Relaxed structures: Sn3CuAg2

In Sn3CuAg2, every Ag atom was replaced by Ni, Pd or Au. Each began in the structure of Sn3CuAg2, and the atoms and the lattice relaxed within its symmetry.

Sn3CuAg2 (R-3c), relaxed in WC (SIESTA):
{"group": "R-3c", "cell": {"a": 7.446, "c": 16.068}, "sites": [["Ag", "12c", 0, 0, 0.1652], ["Cu", "6b", 0, 0, 0], ["Sn", "18e", 0, 0.3421, 0.25]]}

Sn3CuNi2 (R-3c), relaxed in PBEsol (our DFT code):
{"group": "R-3c", "cell": {"a": 6.899, "c": 15.006}, "sites": [["Cu", "6b", 0, 0, 0], ["Ni", "12c", 0, 0, 0.165], ["Sn", "18e", 0, 0.3258, 0.25]]}

Sn3CuNi2 (R-3c), relaxed in WC (SIESTA):
{"group": "R-3c", "cell": {"a": 6.924, "c": 14.938}, "sites": [["Cu", "6b", 0, 0, 0], ["Ni", "12c", 0, 0, 0.1651], ["Sn", "18e", 0, 0.3257, 0.25]]}

Sn3CuPd2 (R-3c), relaxed in PBEsol (our DFT code):
{"group": "R-3c", "cell": {"a": 7.092, "c": 15.974}, "sites": [["Cu", "6b", 0, 0, 0], ["Pd", "12c", 0, 0, 0.1628], ["Sn", "18e", 0, 0.3309, 0.25]]}

Sn3CuPd2 (R-3c), relaxed in WC (SIESTA):
{"group": "R-3c", "cell": {"a": 7.154, "c": 15.987}, "sites": [["Cu", "6b", 0, 0, 0], ["Pd", "12c", 0, 0, 0.1629], ["Sn", "18e", 0, 0.3317, 0.25]]}

Sn3CuAu2 (R-3c), relaxed in r2SCAN (our DFT code):
{"group": "R-3c", "cell": {"a": 7.472, "c": 16.103}, "sites": [["Au", "12c", 0, 0, 0.1625], ["Cu", "6b", 0, 0, 0], ["Sn", "18e", 0, 0.3371, 0.25]]}

Sn3CuAu2 (R-3c), relaxed in HSE06 (our DFT code):
{"group": "R-3c", "cell": {"a": 7.478, "c": 16.143}, "sites": [["Au", "12c", 0, 0, 0.1624], ["Cu", "6b", 0, 0, 0], ["Sn", "18e", 0, 0.3358, 0.25]]}

Sn3CuAu2 (R-3c), relaxed in WC (SIESTA):
{"group": "R-3c", "cell": {"a": 7.46, "c": 16.053}, "sites": [["Au", "12c", 0, 0, 0.1628], ["Cu", "6b", 0, 0, 0], ["Sn", "18e", 0, 0.3371, 0.25]]}

Sn3CuNi2 (R-3c), held on the lattice of Sn3CuAg2, relaxed in r2SCAN (our DFT code):
{"group": "R-3c", "cell": {"a": 7.47, "c": 16.131}, "sites": [["Cu", "6b", 0, 0, 0], ["Ni", "12c", 0, 0, 0.1648], ["Sn", "18e", 0, 0.3203, 0.25]]}

Sn3CuNi2 (R-3c), held on the lattice of Sn3CuAg2, relaxed in PBEsol (our DFT code):
{"group": "R-3c", "cell": {"a": 7.408, "c": 16.003}, "sites": [["Cu", "6b", 0, 0, 0], ["Ni", "12c", 0, 0, 0.1647], ["Sn", "18e", 0, 0.3209, 0.25]]}

Sn3CuNi2 (R-3c), held on the lattice of Sn3CuAg2, relaxed in WC (SIESTA):
{"group": "R-3c", "cell": {"a": 7.446, "c": 16.069}, "sites": [["Cu", "6b", 0, 0, 0], ["Ni", "12c", 0, 0, 0.1646], ["Sn", "18e", 0, 0.3213, 0.25]]}
